Crystal record: NbMoW2Ru4Co8 (I4mm)

This crystal was modelled from TaWRu2Co4 (P4mm; itself made from TaCo3 by substitution) by replacing 50% of the Ta by Nb in an ordered pattern, then replacing Ta by Mo.

How was it computed?
We optimised the atoms and lattice with plane-wave r2SCAN in VASP, keeping the symmetry. We then ran OFR2 (VASP) on the result. For comparison we relaxed it with PBEsol (VASP) and the machine-learned potential SevenNet-l3i5.

Computing times, on virtual CPUs of a shared Intel Xeon server
Method | k-points | One run
r2SCAN (VASP) | 7×7×7 | 3.7 min on 12 CPUs
PBEsol (VASP) | 7×7×7 | 1.9 min on 8 CPUs
OFR2 (VASP) | 7×7×7 | 3.5 min on 8 CPUs
SevenNet-l3i5 | n/a | under 1 s on 1 CPU
One run is the wall time to compute the 16-atom cell from scratch, at fixed geometry with those k-points, plus any analysis of its bands, orbitals and charges, which differs between methods.

The properties listed below are for a state with no moment on Co. OFR2 is an orbital-free form of r2SCAN, made for metals, which takes the density's Laplacian in place of the kinetic energy density. The density of states is a broadened average over interpolated bands, and can be 20% or more from the value at the Fermi level itself.

Where are the atoms?
The crystal is tetragonal, I4mm (No. 107), with a = 5.213 Å, c = 14.579 Å. Its sites are Co 8c (0.254, 0.254, 0.3763), 4b (0, 1/2, 0.4937), 4b (0, 1/2, 0.2563); Ru 8c (0.251, 0.251, 0.1236); Nb 2a (0, 0, 0.2572); Mo 2a (0, 0, 0.7549); W 2a (0, 0, 0.9944), 2a (0, 0, 0.4939).

What does the calculation predict?
Method | Formation energy (eV/atom) | Volume per atom (Å³) | Density of states within 0.4 eV of E_F (states/eV per atom)
r2SCAN | 0.082 | 12.38 | 0.78
PBEsol | −0.070 | 12.20 | 0.89
SevenNet-l3i5 | −0.024 | 12.77 | n/a
OFR2 | n/a | n/a | 0.86

It has no band gap in r2SCAN, and the states at the Fermi level are mainly Co d and Ru d.

What is known of its stability?
At 0 K, SevenNet-l3i5 finds it unstable, with imaginary vibration at the zone centre (down to 59i cm⁻¹). In r2SCAN it is unstable against its elements.